Relaxed structures: Ca6Sn2NS

In Ca6Sn2NS, one Ca atom in 18 was replaced by Na or Sr. All runs used one cell of 30 atoms, in which the atoms and the lattice relaxed.

Ca6Sn2NS (Fm-3m), relaxed in r2SCAN (VASP):
{"group": "Fm-3m", "cell": {"a": 10.177}, "sites": [["Ca", "24e", 0, 0, 0.2347], ["N", "4a", 0, 0, 0], ["S", "4b", 0, 0, 0.5], ["Sn", "8c", 0.25, 0.25, 0.25]]}

Ca6Sn2NS (Fm-3m), relaxed in PBEsol (VASP):
{"group": "Fm-3m", "cell": {"a": 10.073}, "sites": [["Ca", "24e", 0, 0, 0.2348], ["N", "4a", 0, 0, 0], ["S", "4b", 0, 0, 0.5], ["Sn", "8c", 0.25, 0.25, 0.25]]}

Na substituting for Ca in Ca6Sn2NS (Fm-3m), 1 in 18, relaxed in r2SCAN (VASP):
30
Lattice="0 -5.0871 -5.0871 0 -5.0871 5.0871 -15.2545 0 5.0871" pbc="T T T"
Ca -5.099 -5.087 -2.387
Ca -5.099 -7.474 0
Na -12.843 -5.087 0
S -10.192 -5.087 0
Ca -7.495 -5.087 0
N -5.09 -5.087 0
Ca -2.691 -5.087 0
S 0 -5.087 0
Ca -5.099 -2.7 0
Ca -15.185 -5.087 2.358
Ca -5.099 -5.087 2.387
Sn -12.689 -7.631 2.544
Sn -7.625 -7.631 2.544
Sn -2.557 -7.631 2.544
Sn -12.689 -2.544 2.544
Sn -7.625 -2.544 2.544
Sn -2.557 -2.544 2.544
Ca -10.193 -5.087 2.689
Ca -15.185 -7.816 5.087
Ca -10.193 -7.485 5.087
Ca -12.557 -5.087 5.087
N -10.177 -5.087 5.087
Ca -7.802 -5.087 5.087
S -5.099 -5.087 5.087
Ca -2.392 -5.087 5.087
N -0.081 -5.087 5.087
Ca -10.193 -2.689 5.087
Ca -15.185 -2.358 5.087
Ca -10.193 -5.087 7.485
Ca -15.185 -5.087 7.816

Na substituting for Ca in Ca6Sn2NS (Fm-3m), 1 in 18, relaxed in PBEsol (VASP):
30
Lattice="0 -5.0347 -5.0347 0 -5.0347 5.0347 -15.1085 0 5.0347" pbc="T T T"
Ca -5.05 -5.035 -2.364
Ca -5.05 -7.398 0
Na -12.716 -5.035 0
S -10.083 -5.035 0
Ca -7.419 -5.035 0
N -5.041 -5.035 0
Ca -2.665 -5.035 0
S -0.002 -5.035 0
Ca -5.05 -2.671 0
Ca -15.047 -5.035 2.336
Ca -5.05 -5.035 2.364
Sn -12.565 -7.552 2.517
Sn -7.55 -7.552 2.517
Sn -2.534 -7.552 2.517
Sn -12.565 -2.517 2.517
Sn -7.55 -2.517 2.517
Sn -2.534 -2.517 2.517
Ca -10.092 -5.035 2.661
Ca -15.047 -7.733 5.035
Ca -10.092 -7.409 5.035
Ca -12.438 -5.035 5.035
N -10.078 -5.035 5.035
Ca -7.724 -5.035 5.035
S -5.053 -5.035 5.035
Ca -2.375 -5.035 5.035
N -0.092 -5.035 5.035
Ca -10.092 -2.661 5.035
Ca -15.047 -2.336 5.035
Ca -10.092 -5.035 7.409
Ca -15.047 -5.035 7.733

Sr substituting for Ca in Ca6Sn2NS (Fm-3m), 1 in 18, relaxed in r2SCAN (VASP):
30
Lattice="0 -5.0875 -5.0875 0 -5.0875 5.0875 -15.4618 0 5.0875" pbc="T T T"
Ca -0.083 -5.088 -2.701
Ca -5.135 -5.088 -2.387
Ca -0.083 -7.788 0
Ca -5.135 -7.475 0
Sr -13.02 -5.088 0
S -10.198 -5.088 0
Ca -7.519 -5.088 0
N -5.129 -5.088 0
Ca -2.733 -5.088 0
Ca -5.135 -2.7 0
Ca -0.083 -2.387 0
Ca -5.135 -5.088 2.387
Sn -12.883 -7.631 2.544
Sn -7.708 -7.631 2.544
Sn -2.599 -7.631 2.544
Sn -12.883 -2.544 2.544
Sn -7.708 -2.544 2.544
Sn -2.599 -2.544 2.544
Ca -10.263 -5.088 2.704
Ca -0.083 -5.088 2.701
Ca -10.263 -7.471 5.088
S -15.458 -5.088 5.088
Ca -12.72 -5.088 5.088
N -10.288 -5.088 5.088
Ca -7.873 -5.088 5.088
S -5.175 -5.088 5.088
Ca -2.474 -5.088 5.088
N -0.112 -5.088 5.088
Ca -10.263 -2.704 5.088
Ca -10.263 -5.088 7.471

Sr substituting for Ca in Ca6Sn2NS (Fm-3m), 1 in 18, relaxed in PBEsol (VASP):
30
Lattice="0 -5.0349 -5.0349 0 -5.0349 5.0349 -15.301 0 5.0349" pbc="T T T"
Ca -0.081 -5.035 -2.671
Ca -5.081 -5.035 -2.364
Ca -0.081 -7.706 0
Ca -5.081 -7.399 0
Sr -12.883 -5.035 0
S -10.089 -5.035 0
Ca -7.44 -5.035 0
N -5.074 -5.035 0
Ca -2.702 -5.035 0
Ca -5.081 -2.671 0
Ca -0.081 -2.364 0
Ca -5.081 -5.035 2.364
Sn -12.749 -7.552 2.517
Sn -7.627 -7.552 2.517
Sn -2.573 -7.552 2.517
Sn -12.749 -2.517 2.517
Sn -7.627 -2.517 2.517
Sn -2.573 -2.517 2.517
Ca -10.158 -5.035 2.674
Ca -0.081 -5.035 2.671
Ca -10.158 -7.395 5.035
S -15.295 -5.035 5.035
Ca -12.59 -5.035 5.035
N -10.183 -5.035 5.035
Ca -7.792 -5.035 5.035
S -5.124 -5.035 5.035
Ca -2.451 -5.035 5.035
N -0.112 -5.035 5.035
Ca -10.158 -2.674 5.035
Ca -10.158 -5.035 7.395
